Relaxed structures: Ag2Cu

Films of Ag2Cu were cut with (001) or (110) faces. Each has the bulk's composition, and bare surfaces. Indices refer to the conventional cell of the ordered crystal (C2/m). On the tetragonal axes of the simpler crystal in which Cu and Ag aren't told apart, (001) is of the type {001} and (110) is of the type {101}. The in-plane lattice was held at the bulk's, and all atoms relaxed.

Ag2Cu (Fmmm), relaxed in PBEsol:
{"group": "Fmmm", "cell": {"a": 4.013, "b": 4.03, "c": 33.164}, "sites": [["Ag", "8i", 0, 0, 0.0951], ["Ag", "8i", 0, 0, 0.2191], ["Ag", "8i", 0, 0, 0.3428], ["Cu", "4a", 0, 0, 0], ["Cu", "8i", 0, 0, 0.4578]]}

The (001) surface of Ag2Cu (Fmmm), 16.4 Å film, relaxed in PBEsol:
9
Lattice="2.8496 0.0094 0 0.0033 2.8496 0 0 0 27.3976" pbc="T T F"
Ag 1.439 1.417 6.505
Ag 0.016 2.837 8.507
Ag 1.439 1.417 10.557
Cu 0.016 2.837 12.304
Cu 1.439 1.417 13.699
Cu 0.016 2.837 15.093
Ag 1.439 1.417 16.841
Ag 0.016 2.837 18.891
Ag 1.439 1.417 20.892

The (001) surface of Ag2Cu (Fmmm), 16.4 Å film, relaxed in r2SCAN:
9
Lattice="2.8767 0.0069 0 0.0007 2.8767 0 0 0 27.3976" pbc="T T F"
Ag 1.452 1.429 6.437
Ag 0.014 2.864 8.47
Ag 1.452 1.429 10.556
Cu 0.014 2.864 12.319
Cu 1.452 1.429 13.699
Cu 0.014 2.864 15.079
Ag 1.452 1.429 16.842
Ag 0.014 2.864 18.927
Ag 1.452 1.429 20.961

The (110) surface of Ag2Cu (Fmmm), 7.6 Å film, relaxed in PBEsol:
24
Lattice="16.6375 0.0033 0 -0.2455 2.839 0 0 0 20.2903" pbc="T T F"
Ag 9.158 2.208 6.61
Ag 5.208 1.869 6.906
Cu 1.308 1.533 7.41
Cu 15.39 1.315 7.644
Ag 11.438 0.974 7.685
Ag 7.399 0.627 8.104
Ag 3.413 0.285 8.34
Ag 13.426 2.576 8.84
Cu 0.288 0.015 8.936
Ag 9.461 2.235 9.37
Ag 5.363 1.881 9.737
Cu 1.848 1.581 10.036
Cu 15.282 1.306 10.254
Ag 11.767 1.006 10.553
Ag 7.669 0.652 10.921
Cu 0.451 0.03 11.355
Ag 3.704 0.311 11.45
Ag 13.717 2.603 11.95
Ag 9.731 2.26 12.187
Cu 1.74 1.572 12.646
Ag 5.693 1.913 12.605
Cu 15.822 1.354 12.88
Ag 11.923 1.018 13.384
Ag 7.972 0.679 13.68

The (110) surface of Ag2Cu (Fmmm), 7.6 Å film, relaxed in r2SCAN:
24
Lattice="16.8469 -0.0128 0 -0.2514 2.8657 0 0 0 20.2903" pbc="T T F"
Ag 9.287 2.223 6.586
Ag 5.257 1.882 6.883
Cu 1.312 1.546 7.415
Cu 15.598 1.313 7.645
Ag 11.602 0.975 7.659
Ag 7.489 0.627 8.074
Ag 3.438 0.285 8.326
Ag 13.612 2.587 8.829
Cu 0.289 0.015 8.931
Ag 9.584 2.247 9.368
Ag 5.42 1.894 9.735
Cu 1.85 1.594 10.032
Cu 15.493 1.303 10.258
Ag 11.923 1.003 10.556
Ag 7.76 0.651 10.923
Cu 0.459 0.03 11.359
Ag 3.731 0.31 11.461
Ag 13.905 2.613 11.964
Ag 9.854 2.271 12.216
Cu 1.745 1.585 12.646
Ag 5.741 1.923 12.631
Cu 16.031 1.351 12.876
Ag 12.086 1.015 13.407
Ag 8.057 0.675 13.704
